Relaxed structures: ScS

The amount of B in ScS was varied, by putting it in place of one S atom in cells of 54, 32 and 16 atoms. In each cell the atoms and the lattice relaxed.

B substituting for S in ScS (Fm-3m), 3.7% B, relaxed in r2SCAN (our DFT code):
{"group": "Fm-3m", "cell": {"a": 15.611}, "sites": [["B", "4b", 0, 0, 0.5], ["S", "24e", 0, 0, 0.1695], ["S", "32f", 0.1666, 0.1666, 0.1666], ["S", "48i", 0, 0.1673, 0.3327], ["Sc", "4a", 0, 0, 0], ["Sc", "24e", 0, 0, 0.3473], ["Sc", "32f", 0.1669, 0.1669, 0.3331], ["Sc", "48h", 0, 0.165, 0.165]]}

B substituting for S in ScS (Fm-3m), 3.7% B, relaxed in PBEsol (our DFT code):
{"group": "Fm-3m", "cell": {"a": 15.422}, "sites": [["B", "4b", 0, 0, 0.5], ["S", "24e", 0, 0, 0.1697], ["S", "32f", 0.1666, 0.1666, 0.1666], ["S", "48i", 0, 0.1671, 0.3329], ["Sc", "4a", 0, 0, 0], ["Sc", "24e", 0, 0, 0.3457], ["Sc", "32f", 0.1669, 0.1669, 0.3331], ["Sc", "48h", 0, 0.1653, 0.1653]]}

B substituting for S in ScS (Fm-3m), 6.25% B, relaxed in r2SCAN (our DFT code):
{"group": "Im-3m", "cell": {"a": 10.4}, "sites": [["B", "2a", 0, 0, 0], ["S", "6b", 0, 0, 0.5], ["S", "24h", 0, 0.2501, 0.2501], ["Sc", "8c", 0.25, 0.25, 0.25], ["Sc", "12d", 0, 0.25, 0.5], ["Sc", "12e", 0, 0, 0.2305]]}

B substituting for S in ScS (Fm-3m), 6.25% B, relaxed in PBEsol (our DFT code):
{"group": "Im-3m", "cell": {"a": 10.272}, "sites": [["B", "2a", 0, 0, 0], ["S", "6b", 0, 0, 0.5], ["S", "24h", 0, 0.25, 0.25], ["Sc", "8c", 0.25, 0.25, 0.25], ["Sc", "12d", 0, 0.25, 0.5], ["Sc", "12e", 0, 0, 0.2328]]}

B substituting for S in ScS (Fm-3m), 12.5% B, relaxed in r2SCAN (our DFT code):
{"group": "Fm-3m", "cell": {"a": 10.378}, "sites": [["B", "4b", 0, 0, 0.5], ["S", "4a", 0, 0, 0], ["S", "24d", 0, 0.25, 0.25], ["Sc", "8c", 0.25, 0.25, 0.25], ["Sc", "24e", 0, 0, 0.2686]]}

B substituting for S in ScS (Fm-3m), 12.5% B, relaxed in PBEsol (our DFT code):
{"group": "Fm-3m", "cell": {"a": 10.25}, "sites": [["B", "4b", 0, 0, 0.5], ["S", "4a", 0, 0, 0], ["S", "24d", 0, 0.25, 0.25], ["Sc", "8c", 0.25, 0.25, 0.25], ["Sc", "24e", 0, 0, 0.2668]]}

B substituting for S in ScS (Fm-3m), 12.5% B, relaxed in LDA (GPAW):
{"group": "Fm-3m", "cell": {"a": 10.144}, "sites": [["B", "4b", 0, 0, 0.5], ["S", "4a", 0, 0, 0], ["S", "24d", 0, 0.25, 0.25], ["Sc", "8c", 0.25, 0.25, 0.25], ["Sc", "24e", 0, 0, 0.266]]}
